Relaxed structures: BAs

In BAs, a fraction x of the As atoms was replaced by N. Every composition used one cell of 12 atoms with 6 of these sites, and the atoms and the lattice relaxed.

BAs (P63mc), relaxed in PBEsol:
{"group": "P6_3mc", "cell": {"a": 3.354, "c": 5.553}, "sites": [["As", "2b", "1/3", "2/3", 0.4996], ["B", "2b", "1/3", "2/3", 0.1254]]}

B2AsN (Cm), relaxed in PBEsol:
{"group": "Cm", "cell": {"a": 5.151, "b": 8.856, "c": 4.893, "beta": 90.19}, "sites": [["As", "2a", 0.4994, 0.5, 0.5055], ["As", "4b", 0.1641, 0.1729, 0.0006], ["B", "2a", 0.1225, 0.5, 0.3515], ["B", "2a", 0.4286, 0.5, 0.9118], ["B", "4b", 0.0167, 0.3611, 0.8354], ["B", "4b", 0.2072, 0.1949, 0.4109], ["N", "2a", 0.1402, 0.5, 0.9867], ["N", "4b", 0.0166, 0.3421, 0.5004]]}

B2AsN (Cm), relaxed in r2SCAN:
{"group": "Cm", "cell": {"a": 5.172, "b": 8.885, "c": 4.929, "beta": 90.25}, "sites": [["As", "2a", 0.168, 0.5, 0.4939], ["As", "4b", 0.0014, 0.3273, 0.9997], ["B", "2a", 0.0432, 0, 0.6415], ["B", "2a", 0.2357, 0.5, 0.0906], ["B", "4b", 0.1494, 0.1395, 0.1627], ["B", "4b", 0.4621, 0.1935, 0.5916], ["N", "2a", 0.0242, 0, 0.0177], ["N", "4b", 0.1516, 0.158, 0.4992]]}
